Relaxed structures: ScSi2NbO8

In ScSi2NbO8, every Sc atom was replaced by Al, Y or La. Each began in the structure of ScSi2NbO8, and the atoms and the lattice relaxed within its symmetry.

YSi2NbO8 (I-4m2), held on the lattice of ScSi2NbO8, relaxed in PBE (Quantum ESPRESSO):
{"group": "I-4m2", "cell": {"a": 6.542, "c": 5.949}, "sites": [["Nb", "2c", 0, 0.5, 0.25], ["O", "8i", 0, 0.196, 0.3311], ["O", "8i", 0, 0.324, 0.9393], ["Si", "2b", 0, 0, 0.5], ["Si", "2d", 0, 0.5, 0.75], ["Y", "2a", 0, 0, 0]]}
